Relaxed structures: Cd5S2Se3

In Cd5S2Se3, every Cd atom was replaced by Zn or Ge. Each began in the structure of Cd5S2Se3, and the atoms and the lattice relaxed within its symmetry.

Cd5S2Se3 (R-3m), relaxed in HISS (our DFT code):
{"group": "R-3m", "cell": {"a": 3.94, "c": 48.27}, "sites": [["Cd", "3a", 0, 0, 0], ["Cd", "6c", 0, 0, 0.201], ["Cd", "6c", 0, 0, 0.397], ["S", "6c", 0, 0, 0.3015], ["Se", "3b", 0, 0, 0.5], ["Se", "6c", 0, 0, 0.098]]}

Zn5S2Se3 (R-3m), unstable to distortion according to a learned potential, relaxed in r2SCAN (our DFT code):
{"group": "R-3m", "cell": {"a": 3.684, "c": 45.277}, "sites": [["S", "6c", 0, 0, 0.3015], ["Se", "3b", 0, 0, 0.5], ["Se", "6c", 0, 0, 0.098], ["Zn", "3a", 0, 0, 0], ["Zn", "6c", 0, 0, 0.2012], ["Zn", "6c", 0, 0, 0.3966]]}

Zn5S2Se3 (R-3m), unstable to distortion according to a learned potential, relaxed in PBEsol (our DFT code):
{"group": "R-3m", "cell": {"a": 3.642, "c": 45.11}, "sites": [["S", "6c", 0, 0, 0.3016], ["Se", "3b", 0, 0, 0.5], ["Se", "6c", 0, 0, 0.0979], ["Zn", "3a", 0, 0, 0], ["Zn", "6c", 0, 0, 0.2015], ["Zn", "6c", 0, 0, 0.3959]]}

Zn5S2Se3 (R-3m), unstable to distortion according to a learned potential, relaxed in HSE06 (our DFT code):
{"group": "R-3m", "cell": {"a": 3.698, "c": 45.339}, "sites": [["S", "6c", 0, 0, 0.3016], ["Se", "3b", 0, 0, 0.5], ["Se", "6c", 0, 0, 0.0979], ["Zn", "3a", 0, 0, 0], ["Zn", "6c", 0, 0, 0.2011], ["Zn", "6c", 0, 0, 0.3968]]}

Zn5S2Se3 (R-3m), unstable to distortion according to a learned potential, relaxed in HISS (our DFT code):
{"group": "R-3m", "cell": {"a": 3.685, "c": 45.122}, "sites": [["S", "6c", 0, 0, 0.3015], ["Se", "3b", 0, 0, 0.5], ["Se", "6c", 0, 0, 0.098], ["Zn", "3a", 0, 0, 0], ["Zn", "6c", 0, 0, 0.201], ["Zn", "6c", 0, 0, 0.3969]]}

Ge5S2Se3 (R-3m), unstable to distortion according to a learned potential, relaxed in r2SCAN (our DFT code):
{"group": "R-3m", "cell": {"a": 3.912, "c": 47.869}, "sites": [["Ge", "3a", 0, 0, 0], ["Ge", "6c", 0, 0, 0.2011], ["Ge", "6c", 0, 0, 0.3968], ["S", "6c", 0, 0, 0.3016], ["Se", "3b", 0, 0, 0.5], ["Se", "6c", 0, 0, 0.0978]]}

Ge5S2Se3 (R-3m), unstable to distortion according to a learned potential, relaxed in PBEsol (our DFT code):
{"group": "R-3m", "cell": {"a": 3.871, "c": 47.356}, "sites": [["Ge", "3a", 0, 0, 0], ["Ge", "6c", 0, 0, 0.2012], ["Ge", "6c", 0, 0, 0.3965], ["S", "6c", 0, 0, 0.3017], ["Se", "3b", 0, 0, 0.5], ["Se", "6c", 0, 0, 0.0977]]}

Ge5S2Se3 (R-3m), unstable to distortion according to a learned potential, relaxed in HSE06 (our DFT code):
{"group": "R-3m", "cell": {"a": 3.911, "c": 47.872}, "sites": [["Ge", "3a", 0, 0, 0], ["Ge", "6c", 0, 0, 0.201], ["Ge", "6c", 0, 0, 0.3968], ["S", "6c", 0, 0, 0.3016], ["Se", "3b", 0, 0, 0.5], ["Se", "6c", 0, 0, 0.0979]]}

Ge5S2Se3 (R-3m), unstable to distortion according to a learned potential, relaxed in HISS (our DFT code):
{"group": "R-3m", "cell": {"a": 3.908, "c": 47.831}, "sites": [["Ge", "3a", 0, 0, 0], ["Ge", "6c", 0, 0, 0.201], ["Ge", "6c", 0, 0, 0.3969], ["S", "6c", 0, 0, 0.3015], ["Se", "3b", 0, 0, 0.5], ["Se", "6c", 0, 0, 0.098]]}

Ge5S2Se3 (R-3m), unstable to distortion according to a learned potential, relaxed in LDA (CP2K):
{"group": "R-3m", "cell": {"a": 3.841, "c": 46.975}, "sites": [["Ge", "3a", 0, 0, 0], ["Ge", "6c", 0, 0, 0.2012], ["Ge", "6c", 0, 0, 0.3966], ["S", "6c", 0, 0, 0.3017], ["Se", "3b", 0, 0, 0.5], ["Se", "6c", 0, 0, 0.0977]]}
